Relaxed structures: Cd4Zn4Se7Te

One point defect at a time was put into Cd4Zn4Se7Te: Zn vacancy (site 1 of 4); Zn interstitial. The perfect cell has 32 atoms. Its lattice was held, and the atoms relaxed.

Cd4Zn4Se7Te (Pmm2), relaxed in r2SCAN (VASP):
{"group": "Pmm2", "cell": {"a": 4.199, "b": 8.367, "c": 12.019}, "sites": [["Cd", "2g", 0, 0.2385, 0.5073], ["Cd", "2g", 0, 0.2492, 0.9975], ["Se", "1a", 0, 0, 0.3618], ["Se", "1a", 0, 0, 0.8631], ["Se", "1b", 0, 0.5, 0.8624], ["Se", "2h", 0.5, 0.2459, 0.1317], ["Se", "2h", 0.5, 0.247, 0.6416], ["Te", "1b", 0, 0.5, 0.3648], ["Zn", "1c", 0.5, 0, 0.2497], ["Zn", "1c", 0.5, 0, 0.754], ["Zn", "1d", 0.5, 0.5, 0.2369], ["Zn", "1d", 0.5, 0.5, 0.7511]]}

A neutral Zn vacancy (site 1 of 4) in Cd4Zn4Se7Te (Pmm2), 32-atom cell, relaxed in r2SCAN (VASP):
{"group": "Fmm2", "cell": {"a": 8.397, "b": 16.734, "c": 24.038}, "sites": [["Cd", "16e", 0.2413, 0.1262, 0.7504], ["Cd", "16e", 0.2478, 0.1135, 0.5027], ["Se", "8b", 0.25, 0.25, 0.1807], ["Se", "8c", 0, 0.1198, 0.3155], ["Se", "8c", 0, 0.123, 0.07], ["Se", "8c", 0, 0.1232, 0.8189], ["Se", "8c", 0, 0.1236, 0.5709], ["Se", "8d", 0.2434, 0, 0.9282], ["Se", "8d", 0.2499, 0, 0.6829], ["Te", "8b", 0.25, 0.25, 0.4323], ["Zn", "4a", 0, 0, 0.128], ["Zn", "4a", 0, 0, 0.3812], ["Zn", "4a", 0, 0, 0.6284], ["Zn", "8c", 0, 0.2485, 0.363], ["Zn", "8c", 0, 0.2493, 0.1253]]}

A neutral Zn vacancy (site 1 of 4) in Cd4Zn4Se7Te (Pmm2), 32-atom cell, relaxed in PBEsol (VASP):
{"group": "Fmm2", "cell": {"a": 8.348, "b": 16.638, "c": 23.837}, "sites": [["Cd", "16e", 0.2401, 0.1262, 0.7509], ["Cd", "16e", 0.2473, 0.113, 0.5021], ["Se", "8b", 0.25, 0.25, 0.1811], ["Se", "8c", 0, 0.1199, 0.3154], ["Se", "8c", 0, 0.1209, 0.8203], ["Se", "8c", 0, 0.1227, 0.0694], ["Se", "8c", 0, 0.1237, 0.5706], ["Se", "8d", 0.2394, 0, 0.9268], ["Se", "8d", 0.2498, 0, 0.6833], ["Te", "8b", 0.25, 0.25, 0.4325], ["Zn", "4a", 0, 0, 0.128], ["Zn", "4a", 0, 0, 0.3816], ["Zn", "4a", 0, 0, 0.6283], ["Zn", "8c", 0, 0.2487, 0.1252], ["Zn", "8c", 0, 0.2489, 0.3631]]}

A neutral Zn interstitial in Cd4Zn4Se7Te (Pmm2), 32-atom cell, relaxed in r2SCAN (VASP):
{"group": "Fmm2", "cell": {"a": 8.397, "b": 16.734, "c": 24.038}, "sites": [["Cd", "16e", 0.2469, 0.1225, 0.998], ["Cd", "16e", 0.2481, 0.135, 0.7547], ["Se", "8b", 0.25, 0.25, 0.1789], ["Se", "8b", 0.25, 0.25, 0.4348], ["Se", "8c", 0, 0.1212, 0.3199], ["Se", "8c", 0, 0.1249, 0.5646], ["Se", "8c", 0, 0.1282, 0.0655], ["Se", "8c", 0, 0.1471, 0.8234], ["Se", "8d", 0.244, 0, 0.9281], ["Te", "8d", 0.2437, 0, 0.1822], ["Zn", "4a", 0, 0, 0.1137], ["Zn", "4a", 0, 0, 0.3762], ["Zn", "4a", 0, 0, 0.6186], ["Zn", "4a", 0, 0, 0.7619], ["Zn", "4a", 0, 0, 0.8665], ["Zn", "8c", 0, 0.2365, 0.3815], ["Zn", "8c", 0, 0.2475, 0.6233]]}

A neutral Zn interstitial in Cd4Zn4Se7Te (Pmm2), 32-atom cell, relaxed in PBEsol (VASP):
{"group": "Fmm2", "cell": {"a": 8.348, "b": 16.638, "c": 23.837}, "sites": [["Cd", "16e", 0.2476, 0.1328, 0.7542], ["Cd", "16e", 0.2494, 0.1233, 0.9982], ["Se", "8b", 0.25, 0.25, 0.1801], ["Se", "8b", 0.25, 0.25, 0.4343], ["Se", "8c", 0, 0.1223, 0.3196], ["Se", "8c", 0, 0.1253, 0.5654], ["Se", "8c", 0, 0.1296, 0.0645], ["Se", "8c", 0, 0.1418, 0.8242], ["Se", "8d", 0.2461, 0, 0.9291], ["Te", "8d", 0.2395, 0, 0.1809], ["Zn", "4a", 0, 0, 0.1107], ["Zn", "4a", 0, 0, 0.3759], ["Zn", "4a", 0, 0, 0.6195], ["Zn", "4a", 0, 0, 0.7598], ["Zn", "4a", 0, 0, 0.8695], ["Zn", "8c", 0, 0.2385, 0.381], ["Zn", "8c", 0, 0.2482, 0.6242]]}
